Computed properties of Sr2RhGaN (P4/mmm)

Sr2RhGaN was derived from Sr2RuGaN (P4/mmm) by replacing Ru by Rh.

Our DFT code relaxed the cell in r2SCAN, with our DFT code's soft PAW datasets, plane waves to 500 eV, Gaussian smearing of 0.1 eV. A copy was also relaxed with PBEsol (our DFT code).

Computing times, on virtual CPUs of a shared AMD EPYC server
Method | k-points | One run
r2SCAN (our DFT code) | 8×8×11 | 45 s on 1 CPU
PBEsol (our DFT code) | 8×8×11 | 32 s on 1 CPU
r2SCAN+SOC (VASP) | 8×8×11 | not given
r2SCAN (our DFT code, second run) | 8×8×11 | 26 s on 1 CPU
HSE06 (our DFT code) | 7×7×9 | 65 s on 4 CPUs
PBEsol+DMFT (w2dynamics) | 12×8×8 | not given
One run is the wall time to compute the 5-atom cell from scratch, at fixed geometry with those k-points, plus any analysis of its bands, orbitals and charges, which differs between methods. DMFT's k-points and times are for primitive cells, which can have fewer atoms, and one run covers its bands and all the iterations of its loop.

The plasma energy is the unscreened one, from the bands' slopes on the Fermi surface, which was sampled on a fine grid of its own, and not on the k-mesh. It is not the plasmon's energy, which is shifted by transitions between bands. Among metals that have been measured, Drude fits to optical data mostly come within 10% of such values for simple and noble metals. They are up to about 40% lower for transition metals and their compounds, and lower still for strongly correlated ones. The mean over directions is a root mean square. The product ρλ of resistivity and mean free path follows from the Fermi surface alone, which was sampled on a fine grid of its own, and not on the k-mesh. It assumes one mean free path λ for all electrons, and gives neither ρ nor λ by itself. The smaller it is, the less resistivity a thin film's or wire's surfaces add. As a guide to real films it is rough: among metals that have been measured, fits to resistivity against thickness match it for some, and are larger for most, at times tenfold. The mean over directions is a harmonic one, and can be far from the value in any one direction: here the values in the basal plane and along c differ by a factor of up to 1.7.

The crystal is tetragonal (P4/mmm). Its primitive cell in extended XYZ format, in Å:
5
Lattice="5.4063 0 0 0 5.4063 0 0 0 3.799" pbc="T T T"
N 0 0 1.9
Ga 2.703 2.703 0
Sr 0 2.703 1.9
Sr 2.703 0 1.9
Rh 0 0 0

At 0 K, PBEsol finds an imaginary vibration in a supercell of 80 atoms, which may only come from too few k-points.

Property | r2SCAN | PBEsol
Formation energy (eV/atom) | −0.518 | −0.490
Volume per atom (Å³) | 22.21 | 21.49
Drude plasma energy (mean over directions), in eV | 5.11 | 5.13
Resistivity times mean free path, ρλ (mean over directions), in 10⁻¹⁶ Ω m² | 11.9 | 11.7

It has no band gap in r2SCAN, and the states at the Fermi level are mainly Ga p and Rh d. It has none in HSE06 either. Local-orbital LDA in the program SIESTA disagrees on the formation energy, giving −0.733 eV/atom. Dynamical mean-field theory (PBEsol+DMFT in w2dynamics; U = 4.5 eV and J = 0.67 eV on Rh d; a static U of 6 eV on N p) describes the paramagnet at 600 K. Such results depend on U and J, and some true Mott insulators stay metals. The paramagnet is a Fermi liquid. It has a mass enhancement of 1.0 and no large unscreened d moment.